Relaxed structures: HfNbSn2S8

Biaxial strain was applied to HfNbSn2S8 in the (100) plane. Positive strain is tensile. Indices refer to the conventional cell of the ordered crystal (Cm). The atoms and the rest of the lattice relaxed, so that the only stress is the imposed one.

HfNbSn2S8 (Cm), -1% biaxial strain in the (100) plane, relaxed in PBE+D3(BJ) (VASP):
{"group": "Cm", "cell": {"a": 23.727, "b": 3.537, "c": 6.346, "beta": 105.19}, "sites": [["Hf", "2a", 0.4995, 0.5, 0.0009], ["Nb", "2a", 0.2446, 0, 0.2394], ["S", "2a", 0.0651, 0.5, 0.9061], ["S", "2a", 0.0653, 0, 0.3943], ["S", "2a", 0.1857, 0.5, 0.3502], ["S", "2a", 0.1873, 0, 0.8674], ["S", "2a", 0.3117, 0.5, 0.1612], ["S", "2a", 0.3143, 0, 0.6179], ["S", "2a", 0.4349, 0, 0.0983], ["S", "2a", 0.4356, 0.5, 0.6067], ["Sn", "2a", 0.0008, 0.5, 0.5019], ["Sn", "2a", 0.2551, 0.5, 0.7558]]}

HfNbSn2S8 (Cm), -0.5% biaxial strain in the (100) plane, relaxed in PBE+D3(BJ) (VASP):
{"group": "Cm", "cell": {"a": 23.66, "b": 3.554, "c": 6.378, "beta": 105.28}, "sites": [["Hf", "2a", 0.4995, 0.5, 0.0008], ["Nb", "2a", 0.2441, 0, 0.2385], ["S", "2a", 0.0649, 0.5, 0.9058], ["S", "2a", 0.0652, 0, 0.394], ["S", "2a", 0.1859, 0.5, 0.3508], ["S", "2a", 0.1875, 0, 0.8679], ["S", "2a", 0.3115, 0.5, 0.1617], ["S", "2a", 0.3141, 0, 0.6166], ["S", "2a", 0.4351, 0, 0.0984], ["S", "2a", 0.4357, 0.5, 0.6069], ["Sn", "2a", 0.0008, 0.5, 0.502], ["Sn", "2a", 0.2557, 0.5, 0.7565]]}

HfNbSn2S8 (Cm), +0.5% biaxial strain in the (100) plane, relaxed in PBE+D3(BJ) (VASP):
{"group": "Cm", "cell": {"a": 23.535, "b": 3.59, "c": 6.442, "beta": 105.48}, "sites": [["Hf", "2a", 0.4995, 0.5, 0.0005], ["Nb", "2a", 0.243, 0, 0.2368], ["S", "2a", 0.0646, 0.5, 0.9053], ["S", "2a", 0.0649, 0, 0.3934], ["S", "2a", 0.1863, 0.5, 0.3518], ["S", "2a", 0.188, 0, 0.8691], ["S", "2a", 0.311, 0.5, 0.1631], ["S", "2a", 0.3139, 0, 0.6146], ["S", "2a", 0.4353, 0, 0.0984], ["S", "2a", 0.436, 0.5, 0.6071], ["Sn", "2a", 0.0008, 0.5, 0.5018], ["Sn", "2a", 0.2568, 0.5, 0.7582]]}

HfNbSn2S8 (Cm), +1% biaxial strain in the (100) plane, relaxed in PBE+D3(BJ) (VASP):
{"group": "Cm", "cell": {"a": 23.468, "b": 3.608, "c": 6.474, "beta": 105.58}, "sites": [["Hf", "2a", 0.4995, 0.5, 0.0004], ["Nb", "2a", 0.2428, 0, 0.2365], ["S", "2a", 0.0644, 0.5, 0.9049], ["S", "2a", 0.0648, 0, 0.3931], ["S", "2a", 0.1865, 0.5, 0.3518], ["S", "2a", 0.1882, 0, 0.8702], ["S", "2a", 0.3109, 0.5, 0.1632], ["S", "2a", 0.3137, 0, 0.6141], ["S", "2a", 0.4355, 0, 0.0984], ["S", "2a", 0.436, 0.5, 0.6073], ["Sn", "2a", 0.0007, 0.5, 0.5017], ["Sn", "2a", 0.257, 0.5, 0.7585]]}

HfNbSn2S8 (Cm), +1% biaxial strain in the (100) plane, other dimensions held, relaxed in PBE+D3(BJ) (VASP):
{"group": "Cm", "cell": {"a": 23.616, "b": 3.608, "c": 6.474, "beta": 105.53}, "sites": [["Hf", "2a", 0.4995, 0.5, 0.0004], ["Nb", "2a", 0.2425, 0, 0.236], ["S", "2a", 0.0641, 0.5, 0.9049], ["S", "2a", 0.0645, 0, 0.3931], ["S", "2a", 0.1867, 0.5, 0.3522], ["S", "2a", 0.1885, 0, 0.87], ["S", "2a", 0.3104, 0.5, 0.1632], ["S", "2a", 0.3134, 0, 0.6136], ["S", "2a", 0.4359, 0, 0.0986], ["S", "2a", 0.4365, 0.5, 0.6075], ["Sn", "2a", 0.0008, 0.5, 0.5019], ["Sn", "2a", 0.2572, 0.5, 0.7587]]}
